Relaxed structures: Sr2GeO4

In Sr2GeO4, every Ge atom was replaced by Si or Pb. Each began in the structure of Sr2GeO4, and the atoms and the lattice relaxed within its symmetry.

Sr2SiO4 (I4/mmm), relaxed in PBEsol:
{"group": "I4/mmm", "cell": {"a": 3.694, "c": 12.169}, "sites": [["O", "4c", 0, 0.5, 0], ["O", "4e", 0, 0, 0.1478], ["Si", "2a", 0, 0, 0], ["Sr", "4e", 0, 0, 0.3553]]}

Sr2PbO4 (I4/mmm), held on the lattice of Sr2GeO4, relaxed in r2SCAN:
{"group": "I4/mmm", "cell": {"a": 3.835, "c": 12.348}, "sites": [["O", "4c", 0, 0.5, 0], ["O", "4e", 0, 0, 0.1719], ["Pb", "2a", 0, 0, 0], ["Sr", "4e", 0, 0, 0.3523]]}
